Relaxed structures: MnTe2S6

Sheets with different numbers of layers were taken from layered MnTe2S6, stacked as in the bulk. Each sheet stands free in vacuum, and its atoms and in-plane lattice relaxed.

A sheet of MnTe2S6 (C2/m), 1 layer, spin-polarized, relaxed in r2SCAN+rVV10:
9
Lattice="10.0125 0.0238 0 -0.6609 3.5536 0 0 0 16.1927" pbc="T T F"
S 3.951 0.735 6.591
S 7.647 3.26 6.587
S 0.657 1.96 6.865
Te 6.614 1.23 8.01
Mn 0 0 8.096
Te 2.737 2.347 8.182
S 8.695 1.617 9.328
S 1.705 0.317 9.606
S 5.4 2.843 9.602

A sheet of MnTe2S6 (C2/m), 1 layer, spin-polarized, relaxed in rVV10:
9
Lattice="10.024 -0.0033 0 -0.6714 3.6103 0 0 0 16.1927" pbc="T T F"
S 4.07 0.757 6.506
S 7.594 3.28 6.612
S 0.604 1.98 6.818
Mn 0 0 8.096
Te 6.582 1.224 8.076
Te 2.77 2.383 8.117
S 8.749 1.627 9.374
S 1.759 0.327 9.58
S 5.283 2.85 9.687

A sheet of MnTe2S6 (C2/m), 2 layers, spin-polarized, relaxed in r2SCAN+rVV10:
18
Lattice="9.9984 0.0198 0 -0.6614 3.5562 0 0 0 21.9623" pbc="T T F"
S 3.968 0.738 6.553
S 7.597 3.253 6.569
S 0.652 1.961 6.815
Te 6.592 1.226 8.012
Mn 9.334 3.575 8.049
Te 2.736 2.349 8.139
S 8.702 1.618 9.299
S 1.706 0.317 9.55
S 5.359 2.836 9.604
S 7.078 1.316 12.413
S 2.763 2.353 12.358
S 0.082 0.015 12.663
Te 5.386 2.841 13.824
Te 2.191 0.407 13.95
Mn 8.787 1.634 13.913
S 7.47 3.229 15.148
S 4.815 0.895 15.409
S 0.525 1.937 15.394

A sheet of MnTe2S6 (C2/m), 2 layers, spin-polarized, relaxed in rVV10:
18
Lattice="10.0378 -0.0025 0 -0.672 3.6136 0 0 0 21.9623" pbc="T T F"
S 4.101 0.763 6.494
S 7.598 3.282 6.607
S 0.614 1.983 6.795
Mn 0.011 0.002 8.075
Te 6.6 1.227 8.076
Te 2.787 2.388 8.098
S 8.786 1.634 9.36
S 1.77 0.329 9.552
S 5.275 2.85 9.684
S 2.867 2.403 12.278
S 7.044 1.31 12.411
S 0.029 0.005 12.602
Te 2.215 0.412 13.887
Mn 8.803 1.637 13.887
Te 5.355 2.865 13.864
S 7.528 3.269 15.167
S 0.544 1.971 15.355
S 4.713 0.877 15.468
